Computed properties of ZnSn2 (C2/m)

ZnSn2 was derived from InSn2 (C2/m) by replacing In by Zn.

The geometry is from r2SCAN (our DFT code, 500 eV cutoff) under symmetry constraints. Values from PBEsol (our DFT code) follow a separate relaxation.

Computing times, on virtual CPUs of a shared AMD EPYC server
Method | k-points | One run
r2SCAN (our DFT code) | 12×12×4 | 50 s on 1 CPU
PBEsol (our DFT code) | 12×12×4 | 36 s on 1 CPU
MS-PBEl (VASP) | 12×12×4 | not given
r2SCAN+D3(BJ)-ATM (our DFT code) | 12×12×4 | 20 s on 1 CPU
HSE06 (our DFT code) | 10×10×3 | 62 s on 2 CPUs
HISS (our DFT code) | 10×10×3 | 59 s on 2 CPUs
One run is the wall time to compute the 3-atom cell from scratch, at fixed geometry with those k-points, plus any analysis of its bands, orbitals and charges, which differs between methods.

A machine-learned potential finds that this structure, once disturbed, distorts and gains at least 13 meV per atom. The plasma energy is the unscreened one, from the bands' slopes on the Fermi surface, which was sampled on a fine grid of its own, and not on the k-mesh. It is not the plasmon's energy, which is shifted by transitions between bands. Among metals that have been measured, Drude fits to optical data mostly come within 10% of such values for simple and noble metals. They are up to about 40% lower for transition metals and their compounds, and lower still for strongly correlated ones. The mean over directions is a root mean square. The product ρλ of resistivity and mean free path follows from the Fermi surface alone, which was sampled on a fine grid of its own, and not on the k-mesh. It assumes one mean free path λ for all electrons, and gives neither ρ nor λ by itself. The smaller it is, the less resistivity a thin film's or wire's surfaces add. As a guide to real films it is rough: among metals that have been measured, fits to resistivity against thickness match it for some, and are larger for most, at times tenfold. The mean over directions is a harmonic one.

Property | Method and value
Formation energy (eV/atom) | r2SCAN gives 0.255, PBEsol gives 0.093
Volume per atom (Å³) | r2SCAN gives 23.53, PBEsol gives 22.88
Drude plasma energy (mean over directions), in eV | r2SCAN gives 10.08, PBEsol gives 10.05
Resistivity times mean free path, ρλ (mean over directions), in 10⁻¹⁶ Ω m² | r2SCAN gives 7.23, PBEsol gives 6.99

It has no band gap in r2SCAN, and the states at the Fermi level are mainly Sn p. It has none in HSE06 or HISS either.

At 0 K, PBEsol finds no imaginary vibration at the zone centre, though the machine-learned potential PET-OMat-S finds a vibration that is very soft or unstable. In r2SCAN it is unstable against its elements.

The crystal is monoclinic (C2/m). Its primitive cell in POSCAR format:
ZnSn2
1.0
2.8109 -1.6988 0.2082
2.8109 1.6988 0.2082
-2.0053 0 7.2425
Zn Sn
1 2
Direct
0 0 0
0.2835 0.2835 0.697
0.7165 0.7165 0.303